Computed properties of HZn2BO4 (P21)

The starting structure is a calculated one from the Open Quantum Materials Database.

Structure relaxed by HSE06 in our DFT code. Also run on that structure: SOGGA (VASP). Relaxed separately: the machine-learned potential MACE-MPA-0 and PBEsol (our DFT code).

Computing times, on virtual CPUs of a shared AMD EPYC server
Method | k-points | One run
HSE06 (our DFT code) | 5×5×4 | 1.8 min on 2 CPUs
HSE06 (VASP) | 3×3×2 | not given
PBEsol (our DFT code) | 5×5×4 | 54 s on 1 CPU
r2SCAN (our DFT code) | 5×5×4 | 73 s on 1 CPU
SOGGA (VASP) | 5×5×4 | not given
r2SCAN+D4 (our DFT code) | 5×5×4 | 53 s on 1 CPU
HSEsol (VASP) | 3×3×2 | not given
MACE-MPA-0 | n/a | under 1 s on 1 CPU
One run is the wall time to compute the 16-atom cell from scratch, at fixed geometry with those k-points, plus any analysis of its bands, orbitals and charges, which differs between methods. Semilocal runs correct the energies, forces and stresses of HSE06 (VASP) for a coarse k-mesh, and a single run's time leaves them out.

SOGGA is a GGA for solids, which keeps the gradient expansion to second order.

The crystal is monoclinic, P21 (No. 4), with a = 5.780 Å, b = 4.939 Å, c = 7.137 Å, β = 100.6°. Its sites are H 2a (0.029, 0.166, 0.547); B 2a (0.311, 0.003, 0.217); O 2a (0.098, 0.016, 0.626), 2a (0.148, 0.138, 0.087), 2a (0.328, 0.726, 0.207), 2a (0.452, 0.140, 0.362); Zn 2a (0.044, 0.499, 0.146), 2a (0.435, 0.015, 0.625). Zn has 4 O at 1.95 to 2.00 Å; B has 3 O at 1.37 Å.

Formation energy (eV/atom): HSE06 gives −1.798, MACE-MPA-0 gives −1.848, PBEsol gives −1.726
Bulk modulus (GPa): MACE-MPA-0 gives 28, PBEsol gives 30
Mean electronic permittivity: SOGGA gives 2.76
Shear modulus (GPa): MACE-MPA-0 gives 22, PBEsol gives 23

The measured formation enthalpy is −1.963 eV/atom (J. Chem. Eng. Data 54, 2789, 2009; it is an enthalpy at finite temperature), while HSE06 gives −1.798 eV/atom.

At 0 K, PBEsol finds no imaginary vibration at the zone centre.